Relaxed structures: V3Co7

Films of V3Co7 with (100) faces were cut to different thicknesses. Each has the bulk's composition, and bare surfaces. Indices refer to the conventional cell of the ordered crystal (C2/m). On the cubic axes of the simpler crystal in which V and Co aren't told apart, (100) is of the type {110}. The in-plane lattice was held at the bulk's, and all atoms relaxed.

V3Co7 (C2/m), relaxed in r2SCAN+rVV10:
{"group": "C2/m", "cell": {"a": 12.704, "b": 3.486, "c": 4.926, "beta": 102.92}, "sites": [["Co", "2c", 0, 0, 0.5], ["Co", "4i", 0.0988, 0.5, 0.8041], ["Co", "4i", 0.0999, 0.5, 0.3078], ["Co", "4i", 0.2022, 0, 0.1115], ["V", "2a", 0, 0, 0], ["V", "4i", 0.1928, 0, 0.6199]]}

The (100) surface of V3Co7 (C2/m), 6.2 Å film, spin-polarized, relaxed in r2SCAN (doubtful):
10
Lattice="3.4947 0.0002 0 -0.0003 4.9398 0 0 0 18.0004" pbc="T T F"
Co 1.748 1.408 6.627
V 1.748 3.878 6.589
Co 0.001 0.165 7.706
Co 0 2.65 7.706
V 1.748 1.408 9
Co 1.748 3.878 9
Co 0.001 0.165 10.294
Co 0 2.65 10.294
Co 1.748 1.408 11.373
V 1.748 3.878 11.412

The (100) surface of V3Co7 (C2/m), 6.2 Å film, spin-polarized, relaxed in PBEsol (doubtful):
10
Lattice="3.4872 0.0002 0 -0.0003 4.9216 0 0 0 18.0004" pbc="T T F"
Co 1.744 1.403 6.663
V 1.744 3.863 6.693
Co 0.001 0.151 7.709
Co 0 2.654 7.709
V 1.744 1.403 9
Co 1.744 3.863 9
Co 0.001 0.151 10.292
Co 0 2.654 10.292
Co 1.744 1.403 11.338
V 1.744 3.863 11.307

The (100) surface of V3Co7 (C2/m), 6.2 Å film, spin-polarized, relaxed in r2SCAN+rVV10 (doubtful):
10
Lattice="3.4858 0.0002 0 -0.0003 4.9265 0 0 0 18.0004" pbc="T T F"
Co 1.743 1.404 6.629
V 1.743 3.867 6.591
Co 0.001 0.165 7.711
Co 0 2.643 7.711
V 1.743 1.404 9
Co 1.743 3.867 9
Co 0.001 0.165 10.289
Co 0 2.643 10.289
Co 1.743 1.404 11.372
V 1.743 3.867 11.41

The (100) surface of V3Co7 (C2/m), 12.4 Å film, spin-polarized, relaxed in r2SCAN (doubtful):
20
Lattice="3.4947 0.0002 0 -0.0003 4.9398 0 0 0 24.1876" pbc="T T F"
V 1.748 3.853 6.526
Co 1.748 1.384 6.595
Co 0.001 2.624 7.649
Co 0.001 0.136 7.655
Co 1.748 3.853 8.899
V 1.748 1.363 8.991
Co 0.001 0.162 10.184
Co 0.001 2.642 10.196
V 1.748 3.834 11.377
Co 1.748 1.413 11.495
Co 0.001 2.81 12.693
V 0.001 0.389 12.811
Co 1.748 1.581 13.992
Co 1.748 4.061 14.004
V 0.001 2.86 15.196
Co 0.001 0.37 15.289
Co 1.748 1.599 16.539
Co 1.748 4.087 16.532
Co 0.001 2.839 17.593
V 0.001 0.37 17.662

The (100) surface of V3Co7 (C2/m), 12.4 Å film, spin-polarized, relaxed in PBEsol (doubtful):
20
Lattice="3.4872 0.0002 0 -0.0003 4.9216 0 0 0 24.1876" pbc="T T F"
Co 1.744 1.411 6.669
V 1.744 3.872 6.701
Co 0.001 0.164 7.701
Co 0.001 2.653 7.707
V 1.744 1.39 9.011
Co 1.744 3.873 8.961
Co 0.001 0.169 10.239
Co 0.001 2.66 10.222
V 1.744 3.818 11.398
Co 1.744 1.429 11.503
Co 0.001 2.779 12.684
V 0.001 0.389 12.79
Co 1.744 4.038 13.949
Co 1.744 1.547 13.965
Co 0.001 0.334 15.226
V 0.001 2.818 15.176
Co 1.744 1.554 16.48
Co 1.744 4.043 16.487
V 0.001 0.336 17.487
Co 0.001 2.796 17.518

The (100) surface of V3Co7 (C2/m), 12.4 Å film, spin-polarized, relaxed in r2SCAN+rVV10 (doubtful):
20
Lattice="3.4858 0.0002 0 -0.0003 4.9265 0 0 0 24.1876" pbc="T T F"
V 1.744 3.842 6.541
Co 1.744 1.379 6.607
Co 0.001 0.134 7.672
Co 0.001 2.616 7.665
Co 1.744 3.842 8.911
V 1.744 1.36 9.001
Co 0.001 0.16 10.192
Co 0.001 2.633 10.202
V 1.744 3.824 11.38
Co 1.744 1.41 11.496
Co 0.001 2.801 12.692
V 0.001 0.388 12.808
Co 1.744 1.578 13.986
Co 1.744 4.052 13.995
V 0.001 2.852 15.186
Co 0.001 0.37 15.276
Co 1.744 1.595 16.523
Co 1.744 4.077 16.516
V 0.001 0.37 17.646
Co 0.001 2.833 17.581

The (100) surface of V3Co7 (C2/m), 18.6 Å film, relaxed in r2SCAN:
30
Lattice="3.4947 0.0002 0 -0.0003 4.9398 0 0 0 30.3748" pbc="T T F"
Co 1.749 1.41 6.664
V 1.748 3.881 6.7
Co 0.001 0.165 7.679
Co 0.001 2.653 7.693
Co 1.748 3.883 8.943
V 1.749 1.391 8.993
Co 0.001 0.16 10.224
Co 0.001 2.663 10.2
V 1.748 3.823 11.389
Co 1.749 1.424 11.487
Co 0.001 2.795 12.675
V 0.001 0.399 12.79
Co 1.748 4.053 13.945
Co 1.749 1.567 13.961
Co 0.001 0.345 15.187
V 0.001 2.815 15.187
Co 1.749 1.578 16.43
Co 1.748 4.064 16.414
V 0.001 0.292 17.585
Co 0.001 2.835 17.699
Co 1.748 4.207 18.888
V 1.749 1.808 18.986
Co 0.001 0.531 20.151
Co 0.001 2.968 20.174
Co 1.749 1.748 21.431
V 1.748 4.24 21.382
Co 0.001 0.525 22.695
Co 0.001 2.977 22.682
V 1.749 1.75 23.675
Co 1.748 4.221 23.71

The (100) surface of V3Co7 (C2/m), 18.6 Å film, relaxed in PBEsol:
30
Lattice="3.4872 0.0002 0 -0.0003 4.9216 0 0 0 30.3748" pbc="T T F"
Co 1.745 1.415 6.692
V 1.745 3.872 6.718
Co 0.001 0.175 7.703
Co 0.001 2.654 7.717
V 1.745 1.394 9.008
Co 1.745 3.879 8.967
Co 0.001 0.172 10.241
Co 0.001 2.665 10.224
V 1.745 3.822 11.4
Co 1.745 1.431 11.501
Co 0.001 2.783 12.686
V 0.001 0.395 12.799
Co 1.745 4.037 13.949
Co 1.745 1.558 13.96
Co 0.001 0.344 15.187
V 0.001 2.805 15.187
Co 1.745 1.573 16.426
Co 1.745 4.052 16.414
V 0.001 0.294 17.576
Co 0.001 2.827 17.689
Co 1.745 4.179 18.874
V 1.745 1.788 18.975
Co 0.001 0.516 20.134
Co 0.001 2.944 20.15
Co 1.745 1.731 21.408
V 1.745 4.216 21.366
Co 0.001 0.513 22.672
Co 0.001 2.955 22.658
V 1.745 1.738 23.657
Co 1.745 4.195 23.683

The (100) surface of V3Co7 (C2/m), 18.6 Å film, relaxed in r2SCAN+rVV10:
30
Lattice="3.4858 0.0002 0 -0.0003 4.9265 0 0 0 30.3748" pbc="T T F"
Co 1.744 1.404 6.681
V 1.744 3.869 6.715
Co 0.001 0.164 7.7
Co 0.001 2.644 7.714
V 1.744 1.386 9.011
Co 1.744 3.87 8.96
Co 0.001 0.16 10.236
Co 0.001 2.654 10.214
V 1.744 3.814 11.398
Co 1.744 1.42 11.496
Co 0.001 2.787 12.682
V 0.001 0.395 12.797
Co 1.744 4.041 13.948
Co 1.744 1.563 13.964
Co 0.001 0.344 15.187
V 0.001 2.808 15.187
Co 1.744 1.574 16.426
Co 1.744 4.053 16.411
V 0.001 0.293 17.578
Co 0.001 2.828 17.692
Co 1.744 4.195 18.879
V 1.744 1.802 18.976
Co 0.001 0.529 20.139
Co 0.001 2.961 20.161
Co 1.744 1.745 21.415
V 1.744 4.229 21.364
Co 0.001 0.525 22.674
Co 0.001 2.972 22.661
V 1.744 1.747 23.66
Co 1.744 4.211 23.693
